Al3GaGe2O10 (Pnn2)

Al3GaGe2O10 was built from Ga2GeO5 (Pnnm) by replacing 75% of the Ga by Al in an ordered pattern.

The geometry is from r2SCAN (VASP, 520 eV cutoff) under symmetry constraints. Single-point runs followed with the hybrid HSE06 (VASP) and OFR2 (VASP). Values from PBEsol (VASP) follow a separate relaxation.

Computing times, on virtual CPUs of a shared Intel Xeon server
Method | k-points | One run
r2SCAN (VASP) | 3×3×4 | 4.4 min on 8 CPUs
PBEsol (VASP) | 3×3×4 | 4.7 min on 6 CPUs
LAK (VASP) | 3×3×4 | 5.5 min on 8 CPUs
OFR2 (VASP) | 3×3×4 | 3.6 min on 6 CPUs
HSE06 (VASP) | 2×2×2 | 14 min on 16 CPUs
One run is the wall time to compute the 32-atom cell from scratch, at fixed geometry with those k-points, plus any analysis of its bands, orbitals and charges, which differs between methods.

Optical values are for the mean permittivity over polarisations, from direct transitions, broadened by 0.1 eV or more, and lack excitons, local fields and phonons. They have a k-mesh of their own (4×4×6), which can leave them a few per cent off. For HSE06 they come from the transitions of r2SCAN, all moved by the difference between the direct gaps, which can jump by a few tenths of an eV where that gap changes its k-point or its bands. The onset of absorption is not the band gap. In tests on known crystals, it was typically 23% too low in PBEsol and 8% too low in r2SCAN, but 9% too high with the hybrid HSE06. In tests on transparent crystals, the index at 589 nm was typically 11% too high in PBEsol and 6% too high in r2SCAN, and 3 or 4% off with the hybrid HSE06. In tests on known crystals, the index and extinction at 193 nm were typically 0.1 off, and at times 0.6. A method whose gap is too narrow can find absorption in a crystal that is really transparent at that wavelength. OFR2 is an orbital-free form of r2SCAN, made for metals, which takes the density's Laplacian in place of the kinetic energy density. OFR2 typically makes a semiconductor's gap 1.0 eV too narrow.

data_Al3GaGe2O10
_symmetry_space_group_name_H-M 'Pnn2'
_symmetry_Int_Tables_number 34
_cell_length_a 7.96
_cell_length_b 8.096
_cell_length_c 5.736
_cell_angle_alpha 90
_cell_angle_beta 90
_cell_angle_gamma 90
loop_
_atom_site_label
_atom_site_fract_x
_atom_site_fract_y
_atom_site_fract_z
O1 0.072 0.1413 0.0102
O2 0.402 0.0968 0.4936
O3 0.0663 0.1386 0.4935
O4 0.7709 0.1252 0.2518
O5 0.2653 0.3784 0.2507
Al1 0 0 0.2452
Ga1 0 0 0.758
Al2 0.6281 0.1367 0.4992
Ge1 0.2538 0.2537 0.4994

Ga has 6 O at 1.93 to 2.11 Å; Ge has 4 O at 1.73 to 1.76 Å.

Band gap (eV): r2SCAN gives 4.16, HSE06 gives 5.40, PBEsol gives 3.43, OFR2 gives 3.53
Formation energy (eV/atom): r2SCAN gives −2.593, PBEsol gives −2.433
Volume per atom (Å³): r2SCAN gives 11.55, PBEsol gives 11.63
Onset of strong absorption (10 per μm), in eV: r2SCAN gives 5.87, HSE06 gives 6.86, PBEsol gives 5.10
Reflectance at 589 nm (%): r2SCAN gives 7.1, HSE06 gives 6.2, PBEsol gives 8.6
Refractive index at 589 nm: r2SCAN gives 1.73, HSE06 gives 1.66, PBEsol gives 1.83
Extinction coefficient at 193 nm: r2SCAN gives 0.24, HSE06 gives 0.07, PBEsol gives 0.47

In r2SCAN the gap is direct; the valence edge is mainly O p.